Relaxed structures: Cd4HgTe5

In Cd4HgTe5, every Cd atom was replaced by Mg or Zn. Each began in the structure of Cd4HgTe5, and the atoms and the lattice relaxed within its symmetry.

Cd4HgTe5 (R3m), relaxed in BEEF-vdW (VASP):
{"group": "R3m", "cell": {"a": 4.736, "c": 57.908}, "sites": [["Cd", "3a", 0, 0, 0.1999], ["Cd", "3a", 0, 0, 0.4001], ["Cd", "3a", 0, 0, 0.5997], ["Cd", "3a", 0, 0, 0.8], ["Hg", "3a", 0, 0, 0], ["Te", "3a", 0, 0, 0.0503], ["Te", "3a", 0, 0, 0.2498], ["Te", "3a", 0, 0, 0.4502], ["Te", "3a", 0, 0, 0.6496], ["Te", "3a", 0, 0, 0.85]]}

Cd4HgTe5 (R3m), relaxed in PBEsol0+SOC (our DFT code):
{"group": "R3m", "cell": {"a": 4.572, "c": 55.978}, "sites": [["Cd", "3a", 0, 0, 0.2], ["Cd", "3a", 0, 0, 0.3997], ["Cd", "3a", 0, 0, 0.6001], ["Cd", "3a", 0, 0, 0.7999], ["Hg", "3a", 0, 0, 0.9999], ["Te", "3a", 0, 0, 0.0498], ["Te", "3a", 0, 0, 0.2501], ["Te", "3a", 0, 0, 0.4499], ["Te", "3a", 0, 0, 0.6502], ["Te", "3a", 0, 0, 0.85]]}

Cd4HgTe5 (R3m), relaxed in LDA (SIESTA):
{"group": "R3m", "cell": {"a": 4.519, "c": 55.346}, "sites": [["Cd", "3a", 0, 0, 0.2], ["Cd", "3a", 0, 0, 0.4001], ["Cd", "3a", 0, 0, 0.5999], ["Cd", "3a", 0, 0, 0.8], ["Hg", "3a", 0, 0, 0.9998], ["Te", "3a", 0, 0, 0.0499], ["Te", "3a", 0, 0, 0.25], ["Te", "3a", 0, 0, 0.4501], ["Te", "3a", 0, 0, 0.6499], ["Te", "3a", 0, 0, 0.85]]}

Mg4HgTe5 (R3m), relaxed in r2SCAN (our DFT code):
{"group": "R3m", "cell": {"a": 4.594, "c": 56.031}, "sites": [["Hg", "3a", 0, 0, 0.0003], ["Mg", "3a", 0, 0, 0.1997], ["Mg", "3a", 0, 0, 0.4002], ["Mg", "3a", 0, 0, 0.5992], ["Mg", "3a", 0, 0, 0.8], ["Te", "3a", 0, 0, 0.0511], ["Te", "3a", 0, 0, 0.2497], ["Te", "3a", 0, 0, 0.4503], ["Te", "3a", 0, 0, 0.6492], ["Te", "3a", 0, 0, 0.85]]}

Mg4HgTe5 (R3m), relaxed in HSE06 (our DFT code):
{"group": "R3m", "cell": {"a": 4.591, "c": 56.003}, "sites": [["Hg", "3a", 0, 0, 0.9998], ["Mg", "3a", 0, 0, 0.2], ["Mg", "3a", 0, 0, 0.4007], ["Mg", "3a", 0, 0, 0.5998], ["Mg", "3a", 0, 0, 0.8003], ["Te", "3a", 0, 0, 0.15], ["Te", "3a", 0, 0, 0.3507], ["Te", "3a", 0, 0, 0.5497], ["Te", "3a", 0, 0, 0.7503], ["Te", "3a", 0, 0, 0.9491]]}

Mg4HgTe5 (R3m), relaxed in PBEsol0+SOC (our DFT code):
{"group": "R3m", "cell": {"a": 4.547, "c": 55.472}, "sites": [["Hg", "3a", 0, 0, 0.0001], ["Mg", "3a", 0, 0, 0.1998], ["Mg", "3a", 0, 0, 0.3998], ["Mg", "3a", 0, 0, 0.5997], ["Mg", "3a", 0, 0, 0.7999], ["Te", "3a", 0, 0, 0.0505], ["Te", "3a", 0, 0, 0.25], ["Te", "3a", 0, 0, 0.45], ["Te", "3a", 0, 0, 0.6498], ["Te", "3a", 0, 0, 0.85]]}

Zn4HgTe5 (R3m), relaxed in BEEF-vdW (VASP):
{"group": "R3m", "cell": {"a": 4.472, "c": 54.988}, "sites": [["Hg", "3a", 0, 0, 0.0012], ["Te", "3a", 0, 0, 0.0535], ["Te", "3a", 0, 0, 0.2481], ["Te", "3a", 0, 0, 0.4516], ["Te", "3a", 0, 0, 0.646], ["Te", "3a", 0, 0, 0.8498], ["Zn", "3a", 0, 0, 0.199], ["Zn", "3a", 0, 0, 0.4025], ["Zn", "3a", 0, 0, 0.5971], ["Zn", "3a", 0, 0, 0.8008]]}

Zn4HgTe5 (R3m), relaxed in PBEsol0+SOC (our DFT code):
{"group": "R3m", "cell": {"a": 4.341, "c": 53.278}, "sites": [["Hg", "3a", 0, 0, 0.001], ["Te", "3a", 0, 0, 0.0528], ["Te", "3a", 0, 0, 0.2485], ["Te", "3a", 0, 0, 0.4513], ["Te", "3a", 0, 0, 0.6468], ["Te", "3a", 0, 0, 0.8499], ["Zn", "3a", 0, 0, 0.1992], ["Zn", "3a", 0, 0, 0.4019], ["Zn", "3a", 0, 0, 0.5976], ["Zn", "3a", 0, 0, 0.8006]]}

Zn4HgTe5 (R3m), relaxed in LDA (SIESTA):
{"group": "R3m", "cell": {"a": 4.298, "c": 52.698}, "sites": [["Hg", "3a", 0, 0, 0.0009], ["Te", "3a", 0, 0, 0.053], ["Te", "3a", 0, 0, 0.2484], ["Te", "3a", 0, 0, 0.4516], ["Te", "3a", 0, 0, 0.6464], ["Te", "3a", 0, 0, 0.85], ["Zn", "3a", 0, 0, 0.1991], ["Zn", "3a", 0, 0, 0.4023], ["Zn", "3a", 0, 0, 0.5973], ["Zn", "3a", 0, 0, 0.8007]]}

Zn4HgTe5 (R3m), held on the lattice of Cd4HgTe5, relaxed in r2SCAN (our DFT code):
{"group": "R3m", "cell": {"a": 4.642, "c": 56.766}, "sites": [["Hg", "3a", 0, 0, 0.9997], ["Te", "3a", 0, 0, 0.1501], ["Te", "3a", 0, 0, 0.3534], ["Te", "3a", 0, 0, 0.5486], ["Te", "3a", 0, 0, 0.7517], ["Te", "3a", 0, 0, 0.9471], ["Zn", "3a", 0, 0, 0.1991], ["Zn", "3a", 0, 0, 0.4023], ["Zn", "3a", 0, 0, 0.5977], ["Zn", "3a", 0, 0, 0.8007]]}

Zn4HgTe5 (R3m), held on the lattice of Cd4HgTe5, relaxed in PBEsol (our DFT code):
{"group": "R3m", "cell": {"a": 4.595, "c": 56.166}, "sites": [["Hg", "3a", 0, 0, 0.9997], ["Te", "3a", 0, 0, 0.1501], ["Te", "3a", 0, 0, 0.3532], ["Te", "3a", 0, 0, 0.5487], ["Te", "3a", 0, 0, 0.7515], ["Te", "3a", 0, 0, 0.9472], ["Zn", "3a", 0, 0, 0.1992], ["Zn", "3a", 0, 0, 0.4022], ["Zn", "3a", 0, 0, 0.5979], ["Zn", "3a", 0, 0, 0.8007]]}

Zn4HgTe5 (R3m), held on the lattice of Cd4HgTe5, relaxed in HSE06 (our DFT code):
{"group": "R3m", "cell": {"a": 4.642, "c": 56.815}, "sites": [["Hg", "3a", 0, 0, 0.0002], ["Te", "3a", 0, 0, 0.0525], ["Te", "3a", 0, 0, 0.2486], ["Te", "3a", 0, 0, 0.4512], ["Te", "3a", 0, 0, 0.6471], ["Te", "3a", 0, 0, 0.8499], ["Zn", "3a", 0, 0, 0.1994], ["Zn", "3a", 0, 0, 0.4019], ["Zn", "3a", 0, 0, 0.598], ["Zn", "3a", 0, 0, 0.8007]]}

Zn4HgTe5 (R3m), held on the lattice of Cd4HgTe5, relaxed in PBEsol0+SOC (our DFT code):
{"group": "R3m", "cell": {"a": 4.573, "c": 55.97}, "sites": [["Hg", "3a", 0, 0, 0.0003], ["Te", "3a", 0, 0, 0.0522], ["Te", "3a", 0, 0, 0.2488], ["Te", "3a", 0, 0, 0.4511], ["Te", "3a", 0, 0, 0.6474], ["Te", "3a", 0, 0, 0.8499], ["Zn", "3a", 0, 0, 0.1994], ["Zn", "3a", 0, 0, 0.4017], ["Zn", "3a", 0, 0, 0.5982], ["Zn", "3a", 0, 0, 0.8006]]}
